Crystal record: TiVS2 (P312)

This crystal was built from TiS (P63/mmc) by replacing 50% of the Ti by V in an ordered pattern, then rearranging the V and Ti atoms into a pattern of space group P312.

How was it computed?
We optimised the atoms and lattice with plane-wave r2SCAN in VASP, keeping the symmetry. For comparison we relaxed it with PBEsol (VASP) and the machine-learned potential MACE-MPA-0.

Computing times, on virtual CPUs of a shared Intel Xeon server
Method | k-points | One run
r2SCAN (VASP) | 6×6×5 | not given
r2SCAN (GPAW) | 6×6×5 | 13 min on 8 CPUs
PBEsol (VASP) | 6×6×5 | not given
r2SCAN-L (VASP) | 6×6×5 | not given
SCAN (VASP) | 6×6×5 | not given
MACE-MPA-0 | n/a | under 1 s on 1 CPU
One run is the wall time to compute the 12-atom cell from scratch, at fixed geometry with those k-points, plus any analysis of its bands, orbitals and charges, which differs between methods.

The formation energy's elemental references include the S8 molecule. The density of states is a broadened average over interpolated bands, and can be 20% or more from the value at the Fermi level itself. The k-mesh alone can make changes of about 3% in the density of states, so its trend here is hardly resolved.

Where are the atoms?
The crystal is trigonal (P312). Its primitive cell in POSCAR format:
TiVS2
1.0
0 5.6072 0
-4.856 -2.8036 0
0 0 6.2043
S V Ti
6 3 3
Direct
0.3265 0.9963 0.2453
0.6696 0.6729 0.2453
0.003 0.3298 0.2453
0.003 0.6729 0.7501
0.3265 0.3298 0.7501
0.6696 0.9963 0.7501
0.9997 0.9997 0.9977
0.333 0.6663 0.9977
0.9997 0.9997 0.4977
0.6663 0.333 0.9977
0.333 0.6663 0.4977
0.6663 0.333 0.4977

What does the calculation predict?
Property | Method and value
Formation energy (eV/atom) | r2SCAN gives −1.296, PBEsol gives −1.310, MACE-MPA-0 gives −1.137
Volume per atom (Å³) | r2SCAN gives 14.08, PBEsol gives 13.52, MACE-MPA-0 gives 14.04
Bulk modulus (GPa) | MACE-MPA-0 gives 154
Density of states within 0.4 eV of E_F (states/eV per atom) | r2SCAN gives 0.73, PBEsol gives 0.69

It has no band gap in r2SCAN, and the states at the Fermi level are mainly V d and Ti d.

What is known of its stability?
At 0 K, MACE-MPA-0 finds no imaginary vibration at the zone centre.